Relaxed structures: Cd5ZnS5Te

In Cd5ZnS5Te, one Cd atom in 20 (site 3 of 5) was replaced by Ag, Hg or Tl. All runs used one cell of 48 atoms, in which the atoms and the lattice relaxed.

Cd5ZnS5Te (P3m1), relaxed in r2SCAN+D3(BJ):
{"group": "P3m1", "cell": {"a": 4.148, "c": 20.504}, "sites": [["Cd", "1a", 0, 0, 0.4825], ["Cd", "1a", 0, 0, 0.8464], ["Cd", "1b", "1/3", "2/3", 0.0108], ["Cd", "1b", "1/3", "2/3", 0.3178], ["Cd", "1b", "1/3", "2/3", 0.6835], ["S", "1a", 0, 0, 0.2777], ["S", "1a", 0, 0, 0.9699], ["S", "1b", "1/3", "2/3", 0.1346], ["S", "1b", "1/3", "2/3", 0.4413], ["S", "1b", "1/3", "2/3", 0.8058], ["Te", "1a", 0, 0, 0.6192], ["Zn", "1a", 0, 0, 0.1644]]}

Ag substituting for Cd (site 3 of 5) in Cd5ZnS5Te (P3m1), 1 in 20, spin-polarized, relaxed in r2SCAN:
{"group": "P3m1", "cell": {"a": 8.3, "c": 20.735}, "sites": [["Ag", "1a", 0, 0, 0.3191], ["Cd", "1a", 0, 0, 0.0132], ["Cd", "1a", 0, 0, 0.6847], ["Cd", "1b", "1/3", "2/3", 0.4763], ["Cd", "1b", "1/3", "2/3", 0.8488], ["Cd", "3d", 0.0012, 0.5006, 0.6853], ["Cd", "3d", 0.331, 0.1655, 0.478], ["Cd", "3d", 0.3331, 0.1666, 0.8484], ["Cd", "3d", 0.5, 0.0001, 0.013], ["Cd", "3d", 0.5025, 0.005, 0.3144], ["S", "1a", 0, 0, 0.1347], ["S", "1a", 0, 0, 0.4427], ["S", "1a", 0, 0, 0.8053], ["S", "1b", "1/3", "2/3", 0.2785], ["S", "1b", "1/3", "2/3", 0.97], ["S", "3d", 0.0003, 0.5002, 0.8057], ["S", "3d", 0.0007, 0.5004, 0.1348], ["S", "3d", 0.3297, 0.1648, 0.2781], ["S", "3d", 0.3334, 0.1667, 0.9698], ["S", "3d", 0.5006, 0.0013, 0.44], ["Te", "1b", "1/3", "2/3", 0.6171], ["Te", "3d", 0.3344, 0.1672, 0.6184], ["Zn", "1b", "1/3", "2/3", 0.1661], ["Zn", "3d", 0.3325, 0.1663, 0.1671]]}

Ag substituting for Cd (site 3 of 5) in Cd5ZnS5Te (P3m1), 1 in 20, spin-polarized, relaxed in PBEsol:
{"group": "P3m1", "cell": {"a": 8.216, "c": 20.556}, "sites": [["Ag", "1a", 0, 0, 0.3189], ["Cd", "1a", 0, 0, 0.0132], ["Cd", "1a", 0, 0, 0.6848], ["Cd", "1b", "1/3", "2/3", 0.4765], ["Cd", "1b", "1/3", "2/3", 0.8487], ["Cd", "3d", 0.0013, 0.5007, 0.6853], ["Cd", "3d", 0.3304, 0.1652, 0.4784], ["Cd", "3d", 0.3331, 0.1666, 0.8484], ["Cd", "3d", 0.5001, 0.0001, 0.013], ["Cd", "3d", 0.5028, 0.0055, 0.3147], ["S", "1a", 0, 0, 0.1348], ["S", "1a", 0, 0, 0.4413], ["S", "1a", 0, 0, 0.8053], ["S", "1b", "1/3", "2/3", 0.2788], ["S", "1b", "1/3", "2/3", 0.97], ["S", "3d", 0.0003, 0.5002, 0.8056], ["S", "3d", 0.0005, 0.5002, 0.1349], ["S", "3d", 0.3277, 0.1638, 0.2785], ["S", "3d", 0.3333, 0.1667, 0.9698], ["S", "3d", 0.5008, 0.0015, 0.4401], ["Te", "1b", "1/3", "2/3", 0.6167], ["Te", "3d", 0.3343, 0.1672, 0.618], ["Zn", "1b", "1/3", "2/3", 0.1659], ["Zn", "3d", 0.3328, 0.1664, 0.1669]]}

Ag substituting for Cd (site 3 of 5) in Cd5ZnS5Te (P3m1), 1 in 20, spin-polarized, relaxed in r2SCAN+D3(BJ):
{"group": "P3m1", "cell": {"a": 8.25, "c": 20.644}, "sites": [["Ag", "1a", 0, 0, 0.3197], ["Cd", "1a", 0, 0, 0.0133], ["Cd", "1a", 0, 0, 0.6846], ["Cd", "1b", "1/3", "2/3", 0.4763], ["Cd", "1b", "1/3", "2/3", 0.8489], ["Cd", "3d", 0.0015, 0.5007, 0.6853], ["Cd", "3d", 0.3312, 0.1656, 0.4783], ["Cd", "3d", 0.3331, 0.1665, 0.8485], ["Cd", "3d", 0.5001, 0.0001, 0.0132], ["Cd", "3d", 0.5026, 0.0051, 0.3145], ["S", "1a", 0, 0, 0.1348], ["S", "1a", 0, 0, 0.4427], ["S", "1a", 0, 0, 0.8052], ["S", "1b", "1/3", "2/3", 0.2785], ["S", "1b", "1/3", "2/3", 0.9701], ["S", "3d", 0.0004, 0.5002, 0.8056], ["S", "3d", 0.0006, 0.5003, 0.135], ["S", "3d", 0.3291, 0.1645, 0.2781], ["S", "3d", 0.3334, 0.1667, 0.9698], ["S", "3d", 0.5007, 0.0014, 0.4399], ["Te", "1b", "1/3", "2/3", 0.6166], ["Te", "3d", 0.3345, 0.1673, 0.618], ["Zn", "1b", "1/3", "2/3", 0.1661], ["Zn", "3d", 0.3325, 0.1662, 0.167]]}

Hg substituting for Cd (site 3 of 5) in Cd5ZnS5Te (P3m1), 1 in 20, relaxed in r2SCAN:
{"group": "P3m1", "cell": {"a": 8.347, "c": 20.609}, "sites": [["Cd", "1a", 0, 0, 0.0104], ["Cd", "1a", 0, 0, 0.6833], ["Cd", "1b", "1/3", "2/3", 0.4825], ["Cd", "1b", "1/3", "2/3", 0.8464], ["Cd", "3d", 0, 0.5, 0.0106], ["Cd", "3d", 0.0003, 0.5001, 0.6835], ["Cd", "3d", 0.0004, 0.5002, 0.3176], ["Cd", "3d", 0.3333, 0.1667, 0.8463], ["Cd", "3d", 0.3352, 0.1676, 0.4829], ["Hg", "1a", 0, 0, 0.3198], ["S", "1a", 0, 0, 0.1341], ["S", "1a", 0, 0, 0.4436], ["S", "1a", 0, 0, 0.8057], ["S", "1b", "1/3", "2/3", 0.2776], ["S", "1b", "1/3", "2/3", 0.9698], ["S", "3d", 0.0001, 0.5, 0.8058], ["S", "3d", 0.0001, 0.5001, 0.1343], ["S", "3d", 0.0001, 0.5001, 0.4412], ["S", "3d", 0.3334, 0.1667, 0.9697], ["S", "3d", 0.3346, 0.1673, 0.2774], ["Te", "1b", "1/3", "2/3", 0.6193], ["Te", "3d", 0.3336, 0.1668, 0.6196], ["Zn", "1b", "1/3", "2/3", 0.1644], ["Zn", "3d", 0.3326, 0.1663, 0.1643]]}

Hg substituting for Cd (site 3 of 5) in Cd5ZnS5Te (P3m1), 1 in 20, relaxed in PBEsol:
{"group": "P3m1", "cell": {"a": 8.257, "c": 20.494}, "sites": [["Cd", "1a", 0, 0, 0.0109], ["Cd", "1a", 0, 0, 0.6842], ["Cd", "1b", "1/3", "2/3", 0.4819], ["Cd", "1b", "1/3", "2/3", 0.847], ["Cd", "3d", 0, 0.5, 0.0109], ["Cd", "3d", 0.0002, 0.5001, 0.6844], ["Cd", "3d", 0.0004, 0.5002, 0.3177], ["Cd", "3d", 0.3333, 0.1666, 0.8469], ["Cd", "3d", 0.3345, 0.1673, 0.4822], ["Hg", "1a", 0, 0, 0.3189], ["S", "1a", 0, 0, 0.1342], ["S", "1a", 0, 0, 0.4431], ["S", "1a", 0, 0, 0.8056], ["S", "1b", "1/3", "2/3", 0.2776], ["S", "1b", "1/3", "2/3", 0.9697], ["S", "3d", 0.0001, 0.5, 0.8057], ["S", "3d", 0.0001, 0.5, 0.4413], ["S", "3d", 0.0001, 0.5001, 0.1343], ["S", "3d", 0.3334, 0.1667, 0.9696], ["S", "3d", 0.3348, 0.1674, 0.2774], ["Te", "1b", "1/3", "2/3", 0.6189], ["Te", "3d", 0.3336, 0.1668, 0.6192], ["Zn", "1b", "1/3", "2/3", 0.164], ["Zn", "3d", 0.3329, 0.1665, 0.1639]]}

Hg substituting for Cd (site 3 of 5) in Cd5ZnS5Te (P3m1), 1 in 20, relaxed in r2SCAN+D3(BJ):
{"group": "P3m1", "cell": {"a": 8.297, "c": 20.521}, "sites": [["Cd", "1a", 0, 0, 0.0106], ["Cd", "1a", 0, 0, 0.6835], ["Cd", "1b", "1/3", "2/3", 0.4826], ["Cd", "1b", "1/3", "2/3", 0.8465], ["Cd", "3d", 0.0003, 0.5002, 0.6837], ["Cd", "3d", 0.0003, 0.5002, 0.3176], ["Cd", "3d", 0.3333, 0.1666, 0.8464], ["Cd", "3d", 0.3353, 0.1676, 0.4829], ["Cd", "3d", 0.5, 0, 0.0107], ["Hg", "1a", 0, 0, 0.3199], ["S", "1a", 0, 0, 0.1342], ["S", "1a", 0, 0, 0.4436], ["S", "1a", 0, 0, 0.8057], ["S", "1b", "1/3", "2/3", 0.2775], ["S", "1b", "1/3", "2/3", 0.9698], ["S", "3d", 0.0001, 0.5, 0.1344], ["S", "3d", 0.0001, 0.5001, 0.8058], ["S", "3d", 0.0002, 0.5001, 0.4411], ["S", "3d", 0.3334, 0.1667, 0.9697], ["S", "3d", 0.3345, 0.1672, 0.2772], ["Te", "1b", "1/3", "2/3", 0.6191], ["Te", "3d", 0.3336, 0.1668, 0.6194], ["Zn", "1b", "1/3", "2/3", 0.1642], ["Zn", "3d", 0.3326, 0.1663, 0.164]]}

Tl substituting for Cd (site 3 of 5) in Cd5ZnS5Te (P3m1), 1 in 20, spin-polarized, relaxed in r2SCAN:
{"group": "P3m1", "cell": {"a": 8.369, "c": 20.693}, "sites": [["Cd", "1a", 0, 0, 0.0106], ["Cd", "1a", 0, 0, 0.6832], ["Cd", "1b", "1/3", "2/3", 0.483], ["Cd", "1b", "1/3", "2/3", 0.8463], ["Cd", "3d", 0.0004, 0.5002, 0.009], ["Cd", "3d", 0.0018, 0.5009, 0.3181], ["Cd", "3d", 0.0019, 0.5009, 0.6848], ["Cd", "3d", 0.3324, 0.1662, 0.8463], ["Cd", "3d", 0.3385, 0.1693, 0.4854], ["S", "1a", 0, 0, 0.1341], ["S", "1a", 0, 0, 0.4524], ["S", "1a", 0, 0, 0.8054], ["S", "1b", "1/3", "2/3", 0.2769], ["S", "1b", "1/3", "2/3", 0.9689], ["S", "3d", 0.0001, 0.5, 0.8065], ["S", "3d", 0.0015, 0.5008, 0.1323], ["S", "3d", 0.3326, 0.1663, 0.9693], ["S", "3d", 0.3502, 0.1751, 0.2741], ["S", "3d", 0.5001, 0.0002, 0.4416], ["Te", "1b", "1/3", "2/3", 0.6197], ["Te", "3d", 0.3354, 0.1677, 0.6216], ["Tl", "1a", 0, 0, 0.3202], ["Zn", "1b", "1/3", "2/3", 0.1632], ["Zn", "3d", 0.3365, 0.1682, 0.1618]]}

Tl substituting for Cd (site 3 of 5) in Cd5ZnS5Te (P3m1), 1 in 20, spin-polarized, relaxed in PBEsol:
{"group": "P3m1", "cell": {"a": 8.291, "c": 20.504}, "sites": [["Cd", "1a", 0, 0, 0.0106], ["Cd", "1a", 0, 0, 0.6836], ["Cd", "1b", "1/3", "2/3", 0.4839], ["Cd", "1b", "1/3", "2/3", 0.846], ["Cd", "3d", 0.0005, 0.5002, 0.009], ["Cd", "3d", 0.001, 0.5005, 0.6848], ["Cd", "3d", 0.003, 0.5015, 0.3191], ["Cd", "3d", 0.3325, 0.1662, 0.8463], ["Cd", "3d", 0.3376, 0.1688, 0.4851], ["S", "1a", 0, 0, 0.1344], ["S", "1a", 0, 0, 0.4495], ["S", "1a", 0, 0, 0.8055], ["S", "1b", "1/3", "2/3", 0.277], ["S", "1b", "1/3", "2/3", 0.9688], ["S", "3d", 0.0003, 0.5001, 0.4421], ["S", "3d", 0.0013, 0.5007, 0.1325], ["S", "3d", 0.3326, 0.1663, 0.9694], ["S", "3d", 0.3504, 0.1752, 0.2748], ["S", "3d", 0.5001, 0.0002, 0.8064], ["Te", "1b", "1/3", "2/3", 0.6201], ["Te", "3d", 0.3348, 0.1674, 0.621], ["Tl", "1a", 0, 0, 0.3183], ["Zn", "1b", "1/3", "2/3", 0.1627], ["Zn", "3d", 0.3364, 0.1682, 0.1614]]}

Tl substituting for Cd (site 3 of 5) in Cd5ZnS5Te (P3m1), 1 in 20, spin-polarized, relaxed in r2SCAN+D3(BJ):
{"group": "P3m1", "cell": {"a": 8.32, "c": 20.604}, "sites": [["Cd", "1a", 0, 0, 0.0108], ["Cd", "1a", 0, 0, 0.6833], ["Cd", "1b", "1/3", "2/3", 0.4832], ["Cd", "1b", "1/3", "2/3", 0.8463], ["Cd", "3d", 0.0004, 0.5002, 0.0091], ["Cd", "3d", 0.0019, 0.5009, 0.3182], ["Cd", "3d", 0.002, 0.501, 0.6849], ["Cd", "3d", 0.3323, 0.1662, 0.8463], ["Cd", "3d", 0.339, 0.1695, 0.4856], ["S", "1a", 0, 0, 0.1342], ["S", "1a", 0, 0, 0.4526], ["S", "1a", 0, 0, 0.8053], ["S", "1b", "1/3", "2/3", 0.2766], ["S", "1b", "1/3", "2/3", 0.9689], ["S", "3d", 0, 0.5, 0.8065], ["S", "3d", 0.0015, 0.5008, 0.1323], ["S", "3d", 0.3326, 0.1663, 0.9693], ["S", "3d", 0.3497, 0.1749, 0.274], ["S", "3d", 0.5, 0.0001, 0.4414], ["Te", "1b", "1/3", "2/3", 0.6194], ["Te", "3d", 0.3355, 0.1677, 0.6214], ["Tl", "1a", 0, 0, 0.3207], ["Zn", "1b", "1/3", "2/3", 0.1629], ["Zn", "3d", 0.3363, 0.1681, 0.1616]]}
